Relaxed structures: HgB2GeO6

Biaxial strain was applied to HgB2GeO6 in the (11-20) plane. Positive strain is tensile. Indices refer to the conventional cell of the ordered crystal (R-3). The atoms and the rest of the lattice relaxed, so that the only stress is the imposed one.

HgB2GeO6 (R-3), -0.75% biaxial strain in the (11-20) plane, relaxed in r2SCAN (VASP):
{"group": "P-1", "cell": {"a": 4.723, "b": 4.725, "c": 5.815, "alpha": 66.1, "beta": 66.3, "gamma": 60.65}, "sites": [["B", "2i", 0.2329, 0.2352, 0.2963], ["Ge", "1h", 0.5, 0.5, 0.5], ["Hg", "1a", 0, 0, 0], ["O", "2i", 0.0744, 0.5014, 0.7135], ["O", "2i", 0.2869, 0.9258, 0.2867], ["O", "2i", 0.4977, 0.2894, 0.2881]]}

HgB2GeO6 (R-3), -0.75% biaxial strain in the (11-20) plane, relaxed in PBEsol (Quantum ESPRESSO):
{"group": "P-1", "cell": {"a": 4.724, "b": 4.728, "c": 5.806, "alpha": 65.98, "beta": 66.34, "gamma": 60.68}, "sites": [["B", "2i", 0.2323, 0.2357, 0.2965], ["Ge", "1h", 0.5, 0.5, 0.5], ["Hg", "1a", 0, 0, 0], ["O", "2i", 0.0741, 0.4982, 0.7146], ["O", "2i", 0.2836, 0.9273, 0.2856], ["O", "2i", 0.4998, 0.2872, 0.2875]]}

HgB2GeO6 (R-3), -1.5% biaxial strain in the (11-20) plane, relaxed in r2SCAN (VASP):
{"group": "P-1", "cell": {"a": 4.702, "b": 4.706, "c": 5.771, "alpha": 66.14, "beta": 66.44, "gamma": 61.32}, "sites": [["B", "2i", 0.2317, 0.2358, 0.2954], ["Ge", "1h", 0.5, 0.5, 0.5], ["Hg", "1a", 0, 0, 0], ["O", "2i", 0.0737, 0.5022, 0.7149], ["O", "2i", 0.2862, 0.926, 0.2854], ["O", "2i", 0.4968, 0.2905, 0.288]]}

HgB2GeO6 (R-3), -1.5% biaxial strain in the (11-20) plane, relaxed in PBEsol (Quantum ESPRESSO):
{"group": "P-1", "cell": {"a": 4.704, "b": 4.71, "c": 5.762, "alpha": 65.99, "beta": 66.51, "gamma": 61.37}, "sites": [["B", "2i", 0.2309, 0.2364, 0.2957], ["Ge", "1h", 0.5, 0.5, 0.5], ["Hg", "1a", 0, 0, 0], ["O", "2i", 0.0735, 0.499, 0.7159], ["O", "2i", 0.2828, 0.9276, 0.2843], ["O", "2i", 0.4986, 0.2885, 0.2875]]}

HgB2GeO6 (R-3), -2.25% biaxial strain in the (11-20) plane, relaxed in r2SCAN (VASP):
{"group": "P-1", "cell": {"a": 4.683, "b": 4.687, "c": 5.727, "alpha": 66.23, "beta": 66.53, "gamma": 61.99}, "sites": [["B", "2i", 0.2308, 0.236, 0.2945], ["Ge", "1h", 0.5, 0.5, 0.5], ["Hg", "1a", 0, 0, 0], ["O", "2i", 0.0726, 0.5033, 0.7162], ["O", "2i", 0.2859, 0.9257, 0.2843], ["O", "2i", 0.4963, 0.2913, 0.2876]]}

HgB2GeO6 (R-3), -2.25% biaxial strain in the (11-20) plane, relaxed in PBEsol (Quantum ESPRESSO):
{"group": "P-1", "cell": {"a": 4.684, "b": 4.692, "c": 5.718, "alpha": 66.07, "beta": 66.61, "gamma": 62.06}, "sites": [["B", "2i", 0.2297, 0.2366, 0.2948], ["Ge", "1h", 0.5, 0.5, 0.5], ["Hg", "1a", 0, 0, 0], ["O", "2i", 0.0726, 0.5002, 0.7172], ["O", "2i", 0.2823, 0.9274, 0.2831], ["O", "2i", 0.4979, 0.2894, 0.2873]]}

HgB2GeO6 (R-3), -2.25% biaxial strain in the (11-20) plane, other dimensions held, relaxed in r2SCAN (VASP):
{"group": "P-1", "cell": {"a": 4.664, "b": 4.664, "c": 5.727, "alpha": 66.27, "beta": 66.27, "gamma": 61.14}, "sites": [["B", "2i", 0.2352, 0.2333, 0.2941], ["Ge", "1h", 0.5, 0.5, 0.5], ["Hg", "1a", 0, 0, 0], ["O", "2i", 0.076, 0.7135, 0.7152], ["O", "2i", 0.2884, 0.5008, 0.2861], ["O", "2i", 0.4999, 0.9266, 0.2842]]}

HgB2GeO6 (R-3), -2.25% biaxial strain in the (11-20) plane, other dimensions held, relaxed in PBEsol (Quantum ESPRESSO):
{"group": "P-1", "cell": {"a": 4.665, "b": 4.665, "c": 5.718, "alpha": 66.22, "beta": 66.22, "gamma": 61.14}, "sites": [["B", "2i", 0.2351, 0.233, 0.2945], ["Ge", "1h", 0.5, 0.5, 0.5], ["Hg", "1a", 0, 0, 0], ["O", "2i", 0.0753, 0.7163, 0.716], ["O", "2i", 0.2858, 0.5034, 0.2854], ["O", "2i", 0.4973, 0.0728, 0.7167]]}
